Computed properties of InGa2Al2P5 (C2221)

InGa2Al2P5 was derived from InGa2Al2P5 (I-4m2; itself made from GaP by substitution) by rearranging the Al and In atoms into a pattern of space group C2221.

Method
HSE06: hybrid DFT (VASP), gave the structure
r2SCAN: meta-GGA DFT (VASP), relaxed for itself
SevenNet-l3i5: machine-learned potential, relaxed for itself

Computing times, on virtual CPUs of a shared Intel Xeon server
Method | k-points | One run
HSE06 (VASP) | 3×3×3 | 19 min on 16 CPUs
r2SCAN (VASP) | 4×4×4 | 2.4 min on 8 CPUs
TM (VASP) | 4×4×4 | 7.9 min on 2 CPUs
M06-HF (VASP) | 2×2×2 | 7.7 min on 12 CPUs
SevenNet-l3i5 | n/a | under 1 s on 1 CPU
One run is the wall time to compute the 20-atom cell from scratch, at fixed geometry with those k-points, plus any analysis of its bands, orbitals and charges, which differs between methods. Semilocal runs correct the energies, forces and stresses of HSE06 (VASP) for a coarse k-mesh, and a single run's time leaves them out.

The formation energy's elemental references include orthorhombic P. The HSE06 k-mesh is coarse, which can put its gap about 0.05 eV off.

Structure
The crystal is orthorhombic, C2221 (No. 20), with a = 5.551 Å, b = 27.770 Å, c = 5.550 Å. Its sites are Al 4b (0, 0.4477, 1/4), 4b (0, 0.2509, 1/4); In 4b (0, 0.0520, 1/4); P 8c (0.248, 0.2017, 0.496), 8c (0.240, 0.3955, 0.486), 4a (0.724, 0, 0); Ga 4b (0, 0.6524, 1/4), 4b (0, 0.1535, 3/4). Al has 4 P at 2.36 to 2.38 Å; In has 4 P at 2.52 Å; Ga has 4 P at 2.37 to 2.39 Å.

Stability
At 0 K, SevenNet-l3i5 finds no imaginary vibration in a supercell of 80 atoms.

Properties
Property | HSE06 | r2SCAN | SevenNet-l3i5
Band gap (eV) | 2.26 | 1.85 | n/a
Formation energy (eV/atom) | −0.548 | −0.569 | −0.469
Volume per atom (Å³) | 21.39 | 21.31 | 21.87
Bulk modulus (GPa) | n/a | n/a | 71
Harmonic-mean electron mass (m_e) | n/a | 0.361 | n/a
Harmonic-mean hole mass (m_e) | n/a | 0.33 | n/a

In HSE06 the valence edge is mainly P p. M06-HF typically makes a semiconductor's gap 4.5 eV too wide. The hybrid M06-HF in the program VASP disagrees on the band gap, giving 5.95 eV.